Relaxed structures: TlGeI3

In TlGeI3, every Tl atom was replaced by Na, K or Rb. Each began in the structure of TlGeI3, and the atoms and the lattice relaxed within its symmetry.

TlGeI3 (R3m), unstable to distortion according to a learned potential, relaxed in LDA (CP2K):
{"group": "R3m", "cell": {"a": 8.008, "c": 10.491}, "sites": [["Ge", "3a", 0, 0, 0.5149], ["I", "9b", 0.0046, 0.5023, 0.9872], ["Tl", "3a", 0, 0, 0.0854]]}

NaGeI3 (R3m), unstable to distortion according to a learned potential, relaxed in LDA (CP2K):
{"group": "R3m", "cell": {"a": 8.07, "c": 10.555}, "sites": [["Ge", "3a", 0, 0, 0.51], ["I", "9b", 0.0026, 0.5013, 0.9803], ["Na", "3a", 0, 0, 0.111]]}

KGeI3 (R3m), unstable to distortion according to a learned potential, relaxed in LDA (CP2K):
{"group": "R3m", "cell": {"a": 8.06, "c": 10.412}, "sites": [["Ge", "3a", 0, 0, 0.5234], ["I", "9b", 0.0051, 0.5025, 0.9931], ["K", "3a", 0, 0, 0.0593]]}

KGeI3 (R3m), held on the lattice of TlGeI3, relaxed in r2SCAN (VASP):
{"group": "R3m", "cell": {"a": 8.245, "c": 11.133}, "sites": [["Ge", "3a", 0, 0, 0.5309], ["I", "9b", 0.1673, 0.3347, 0.3216], ["K", "3a", 0, 0, 0.0662]]}

KGeI3 (R3m), held on the lattice of TlGeI3, relaxed in PBEsol (GPAW):
{"group": "R3m", "cell": {"a": 8.103, "c": 10.436}, "sites": [["Ge", "3a", 0, 0, 0.5185], ["I", "9b", 0.003, 0.5015, 0.9963], ["K", "3a", 0, 0, 0.0546]]}

KGeI3 (R3m), held on the lattice of TlGeI3, relaxed in LDA (CP2K):
{"group": "R3m", "cell": {"a": 8.008, "c": 10.489}, "sites": [["Ge", "3a", 0, 0, 0.5235], ["I", "9b", 0.0054, 0.5027, 0.9929], ["K", "3a", 0, 0, 0.06]]}
